Relaxed structures: Ru5Ni

In Ru5Ni, every Ru atom was replaced by Fe, Mo, Rh or Ir. Each began in the structure of Ru5Ni, and the atoms and the lattice relaxed within its symmetry.

Ru5Ni (P-6m2), relaxed in TPSS (VASP):
{"group": "P-6m2", "cell": {"a": 2.689, "c": 12.57}, "sites": [["Ni", "1a", 0, 0, 0], ["Ru", "1d", "1/3", "2/3", 0.5], ["Ru", "2g", 0, 0, 0.3287], ["Ru", "2h", "1/3", "2/3", 0.1624]]}

Fe5Ni (P-6m2), spin-polarized, relaxed in PBEsol (Quantum ESPRESSO):
{"group": "P-6m2", "cell": {"a": 2.433, "c": 11.691}, "sites": [["Fe", "1d", "1/3", "2/3", 0.5], ["Fe", "2g", 0, 0, 0.3355], ["Fe", "2h", "1/3", "2/3", 0.1727], ["Ni", "1a", 0, 0, 0]]}

Mo5Ni (P-6m2), unstable to distortion according to a learned potential, relaxed in PBE (VASP):
{"group": "P-6m2", "cell": {"a": 2.735, "c": 14.112}, "sites": [["Mo", "1d", "1/3", "2/3", 0.5], ["Mo", "2g", 0, 0, 0.3254], ["Mo", "2h", "1/3", "2/3", 0.1502], ["Ni", "1a", 0, 0, 0]]}

Mo5Ni (P-6m2), unstable to distortion according to a learned potential, relaxed in TPSS (VASP):
{"group": "P-6m2", "cell": {"a": 2.73, "c": 14.001}, "sites": [["Mo", "1d", "1/3", "2/3", 0.5], ["Mo", "2g", 0, 0, 0.3252], ["Mo", "2h", "1/3", "2/3", 0.1499], ["Ni", "1a", 0, 0, 0]]}

Rh5Ni (P-6m2), relaxed in PBE (VASP):
{"group": "P-6m2", "cell": {"a": 2.707, "c": 12.846}, "sites": [["Ni", "1a", 0, 0, 0], ["Rh", "1d", "1/3", "2/3", 0.5], ["Rh", "2g", 0, 0, 0.3291], ["Rh", "2h", "1/3", "2/3", 0.1593]]}

Rh5Ni (P-6m2), relaxed in TPSS (VASP):
{"group": "P-6m2", "cell": {"a": 2.69, "c": 12.769}, "sites": [["Ni", "1a", 0, 0, 0], ["Rh", "1d", "1/3", "2/3", 0.5], ["Rh", "2g", 0, 0, 0.3288], ["Rh", "2h", "1/3", "2/3", 0.1587]]}

Ir5Ni (P-6m2), relaxed in PBE (VASP):
{"group": "P-6m2", "cell": {"a": 2.736, "c": 13.009}, "sites": [["Ir", "1d", "1/3", "2/3", 0.5], ["Ir", "2g", 0, 0, 0.3287], ["Ir", "2h", "1/3", "2/3", 0.1585], ["Ni", "1a", 0, 0, 0]]}

Ir5Ni (P-6m2), relaxed in TPSS (VASP):
{"group": "P-6m2", "cell": {"a": 2.723, "c": 12.943}, "sites": [["Ir", "1d", "1/3", "2/3", 0.5], ["Ir", "2g", 0, 0, 0.3284], ["Ir", "2h", "1/3", "2/3", 0.1579], ["Ni", "1a", 0, 0, 0]]}

Fe5Ni (P-6m2), held on the lattice of Ru5Ni, spin-polarized, relaxed in PBEsol (Quantum ESPRESSO) (doubtful):
{"group": "P-6m2", "cell": {"a": 2.675, "c": 12.504}, "sites": [["Fe", "1d", "1/3", "2/3", 0.5], ["Fe", "2g", 0, 0, 0.3415], ["Fe", "2h", "1/3", "2/3", 0.1663], ["Ni", "1a", 0, 0, 0]]}
